Relaxed structures: Nb2MoVO8

A uniaxial stress strained Nb2MoVO8 along [100]. Positive strain is tensile. Indices refer to the conventional cell of the ordered crystal (Pm). The atoms and the rest of the lattice relaxed, so that the only stress is the imposed one.

Nb2MoVO8 (Pm), spin-polarized, relaxed in PBEsol (VASP):
{"group": "Pm", "cell": {"a": 4.796, "b": 2.87, "c": 9.596, "beta": 90.6}, "sites": [["Mo", "1b", 0.5056, 0.5, 0.7619], ["Nb", "1a", 0.9978, 0, 0.5033], ["Nb", "1b", 0.4905, 0.5, 0.2379], ["O", "1a", 0.2876, 0, 0.8583], ["O", "1a", 0.2931, 0, 0.3519], ["O", "1a", 0.7092, 0, 0.1412], ["O", "1a", 0.7122, 0, 0.6489], ["O", "1b", 0.1951, 0.5, 0.0977], ["O", "1b", 0.2175, 0.5, 0.6076], ["O", "1b", 0.7897, 0.5, 0.3949], ["O", "1b", 0.8012, 0.5, 0.9004], ["V", "1a", 0.0006, 0, 0.9958]]}

Nb2MoVO8 (Pm), -2% uniaxial strain along [100], spin-polarized, relaxed in PBEsol (VASP):
{"group": "Pm", "cell": {"a": 4.7, "b": 2.879, "c": 9.718, "beta": 90.58}, "sites": [["Mo", "1b", 0.5047, 0.5, 0.7616], ["Nb", "1a", 0.9977, 0, 0.5032], ["Nb", "1b", 0.4908, 0.5, 0.2379], ["O", "1a", 0.2811, 0, 0.855], ["O", "1a", 0.2859, 0, 0.3482], ["O", "1a", 0.7172, 0, 0.1453], ["O", "1a", 0.7189, 0, 0.6521], ["O", "1b", 0.2017, 0.5, 0.0944], ["O", "1b", 0.2243, 0.5, 0.6041], ["O", "1b", 0.7823, 0.5, 0.3987], ["O", "1b", 0.7954, 0.5, 0.9037], ["V", "1a", 0.9999, 0, 0.9957]]}

Nb2MoVO8 (Pm), -1% uniaxial strain along [100], spin-polarized, relaxed in PBEsol (VASP):
{"group": "Pm", "cell": {"a": 4.748, "b": 2.874, "c": 9.659, "beta": 90.6}, "sites": [["Mo", "1b", 0.5052, 0.5, 0.7617], ["Nb", "1a", 0.9978, 0, 0.5033], ["Nb", "1b", 0.4906, 0.5, 0.238], ["O", "1a", 0.2842, 0, 0.8565], ["O", "1a", 0.2895, 0, 0.35], ["O", "1a", 0.7131, 0, 0.1432], ["O", "1a", 0.7158, 0, 0.6506], ["O", "1b", 0.1983, 0.5, 0.096], ["O", "1b", 0.2211, 0.5, 0.6057], ["O", "1b", 0.7859, 0.5, 0.3969], ["O", "1b", 0.7983, 0.5, 0.9022], ["V", "1a", 0.0003, 0, 0.9958]]}

Nb2MoVO8 (Pm), +1% uniaxial strain along [100], spin-polarized, relaxed in PBEsol (VASP):
{"group": "Pm", "cell": {"a": 4.844, "b": 2.865, "c": 9.534, "beta": 90.6}, "sites": [["Mo", "1b", 0.5057, 0.5, 0.762], ["Nb", "1a", 0.9977, 0, 0.5034], ["Nb", "1b", 0.4903, 0.5, 0.2379], ["O", "1a", 0.2897, 0, 0.8596], ["O", "1a", 0.2961, 0, 0.3536], ["O", "1a", 0.706, 0, 0.1395], ["O", "1a", 0.71, 0, 0.6476], ["O", "1b", 0.1927, 0.5, 0.0991], ["O", "1b", 0.215, 0.5, 0.6091], ["O", "1b", 0.7928, 0.5, 0.3933], ["O", "1b", 0.8033, 0.5, 0.8992], ["V", "1a", 0.0007, 0, 0.9959]]}

Nb2MoVO8 (Pm), +2% uniaxial strain along [100], spin-polarized, relaxed in PBEsol (VASP):
{"group": "Pm", "cell": {"a": 4.892, "b": 2.86, "c": 9.47, "beta": 90.61}, "sites": [["Mo", "1b", 0.506, 0.5, 0.7622], ["Nb", "1a", 0.9977, 0, 0.5035], ["Nb", "1b", 0.49, 0.5, 0.2378], ["O", "1a", 0.2921, 0, 0.861], ["O", "1a", 0.2989, 0, 0.3552], ["O", "1a", 0.7028, 0, 0.1378], ["O", "1a", 0.7077, 0, 0.6462], ["O", "1b", 0.1902, 0.5, 0.1005], ["O", "1b", 0.2125, 0.5, 0.6105], ["O", "1b", 0.7958, 0.5, 0.3916], ["O", "1b", 0.8052, 0.5, 0.8978], ["V", "1a", 0.0009, 0, 0.9959]]}

Nb2MoVO8 (Pm), +2% uniaxial strain along [100], other dimensions held, spin-polarized, relaxed in PBEsol (VASP):
{"group": "Pm", "cell": {"a": 4.892, "b": 2.869, "c": 9.599, "beta": 90.62}, "sites": [["Mo", "1b", 0.5063, 0.5, 0.762], ["Nb", "1a", 0.9974, 0, 0.5037], ["Nb", "1b", 0.4891, 0.5, 0.2378], ["O", "1a", 0.2904, 0, 0.8591], ["O", "1a", 0.2965, 0, 0.3534], ["O", "1a", 0.7046, 0, 0.1402], ["O", "1a", 0.7106, 0, 0.6476], ["O", "1b", 0.1935, 0.5, 0.0991], ["O", "1b", 0.2146, 0.5, 0.6089], ["O", "1b", 0.7939, 0.5, 0.3938], ["O", "1b", 0.8022, 0.5, 0.8989], ["V", "1a", 0.0009, 0, 0.9955]]}
